Relaxed structures: ZrTi2N3

Films of ZrTi2N3 with (001) faces were cut to different thicknesses. Each has the bulk's composition, and bare surfaces. Indices refer to the conventional cell of the ordered crystal (Immm). On the cubic axes of the simpler crystal in which Ti and Zr aren't told apart, (001) is of the type {110}. The in-plane lattice was held at the bulk's, and all atoms relaxed.

The (001) surface of ZrTi2N3 (Immm), 4.6 Å film, relaxed in r2SCAN (VASP):
6
Lattice="4.3823 0 0 0 3.0877 0 0 0 16.2243" pbc="T T F"
N 2.191 0 6.556
Ti 0 0 6.753
N 0 1.544 8.112
Zr 2.191 1.544 8.112
Ti 0 0 9.471
N 2.191 0 9.668

The (001) surface of ZrTi2N3 (Immm), 4.6 Å film, relaxed in PBEsol (VASP):
6
Lattice="4.3517 0 0 0 3.0625 0 0 0 16.2243" pbc="T T F"
N 2.176 0 6.556
Ti 0 0 6.758
N 0 1.531 8.112
Zr 2.176 1.531 8.112
Ti 0 0 9.466
N 2.176 0 9.669

The (001) surface of ZrTi2N3 (Immm), 9.2 Å film, relaxed in r2SCAN (VASP):
12
Lattice="4.3823 0 0 0 3.0877 0 0 0 20.8231" pbc="T T F"
N 2.191 0 6.561
Ti 0 0 6.757
Zr 2.191 1.544 8.027
N 0 1.544 8.081
Ti 0 0 9.619
N 2.191 0 9.725
N 0 1.544 11.099
Ti 2.191 1.544 11.204
N 2.191 0 12.742
Zr 0 0 12.797
Ti 2.191 1.544 14.066
N 0 1.544 14.262

The (001) surface of ZrTi2N3 (Immm), 9.2 Å film, relaxed in PBEsol (VASP):
12
Lattice="4.3517 0 0 0 3.0625 0 0 0 20.8231" pbc="T T F"
N 2.176 0 6.575
Ti 0 0 6.782
N 0 1.531 8.096
Zr 2.176 1.531 8.054
Ti 0 0 9.623
N 2.176 0 9.732
N 0 1.531 11.091
Ti 2.176 1.531 11.2
N 2.176 0 12.727
Zr 0 0 12.769
Ti 2.176 1.531 14.041
N 0 1.531 14.248

The (001) surface of ZrTi2N3 (Immm), 13.8 Å film, relaxed in r2SCAN (VASP):
18
Lattice="4.3823 0 0 0 3.0877 0 0 0 25.4219" pbc="T T F"
N 2.191 0 6.561
Ti 0 0 6.754
Zr 2.191 1.544 8.016
N 0 1.544 8.056
Ti 0 0 9.631
N 2.191 0 9.724
N 0 1.544 11.101
Ti 2.191 1.544 11.193
Zr 0 0 12.711
N 2.191 0 12.711
Ti 2.191 1.544 14.229
N 0 1.544 14.321
N 2.191 0 15.697
Ti 0 0 15.791
N 0 1.544 17.366
Zr 2.191 1.544 17.406
Ti 0 0 18.668
N 2.191 0 18.861

The (001) surface of ZrTi2N3 (Immm), 13.8 Å film, relaxed in PBEsol (VASP):
18
Lattice="4.3517 0 0 0 3.0625 0 0 0 25.4219" pbc="T T F"
N 2.176 0 6.592
Ti 0 0 6.798
N 0 1.531 8.093
Zr 2.176 1.531 8.063
Ti 0 0 9.653
N 2.176 0 9.749
N 0 1.531 11.107
Ti 2.176 1.531 11.209
Zr 0 0 12.711
N 2.176 0 12.711
Ti 2.176 1.531 14.213
N 0 1.531 14.315
N 2.176 0 15.673
Ti 0 0 15.769
N 0 1.531 17.329
Zr 2.176 1.531 17.359
Ti 0 0 18.624
N 2.176 0 18.83

The (001) surface of ZrTi2N3 (Immm), 18.4 Å film, relaxed in r2SCAN (VASP):
24
Lattice="4.3823 0 0 0 3.0877 0 0 0 30.0206" pbc="T T F"
N 2.191 0 6.54
Ti 0 0 6.731
N 0 1.544 8.032
Zr 2.191 1.544 7.996
Ti 0 0 9.617
N 2.191 0 9.708
N 0 1.544 11.086
Ti 2.191 1.544 11.165
Zr 0 0 12.702
N 2.191 0 12.688
Ti 2.191 1.544 14.237
N 0 1.544 14.31
N 2.191 0 15.711
Ti 0 0 15.784
N 0 1.544 17.333
Zr 2.191 1.544 17.319
Ti 0 0 18.856
N 2.191 0 18.935
N 0 1.544 20.313
Ti 2.191 1.544 20.404
Zr 0 0 22.024
N 2.191 0 21.989
Ti 2.191 1.544 23.289
N 0 1.544 23.48

The (001) surface of ZrTi2N3 (Immm), 18.4 Å film, relaxed in PBEsol (VASP):
24
Lattice="4.3517 0 0 0 3.0625 0 0 0 30.0206" pbc="T T F"
N 2.176 0 6.596
Ti 0 0 6.798
N 0 1.531 8.091
Zr 2.176 1.531 8.068
Ti 0 0 9.66
N 2.176 0 9.755
N 0 1.531 11.112
Ti 2.176 1.531 11.203
Zr 0 0 12.723
N 2.176 0 12.71
Ti 2.176 1.531 14.239
N 0 1.531 14.323
N 2.176 0 15.698
Ti 0 0 15.782
N 0 1.531 17.311
Zr 2.176 1.531 17.298
Ti 0 0 18.818
N 2.176 0 18.909
N 0 1.531 20.266
Ti 2.176 1.531 20.361
N 2.176 0 21.93
Zr 0 0 21.953
Ti 2.176 1.531 23.223
N 0 1.531 23.425
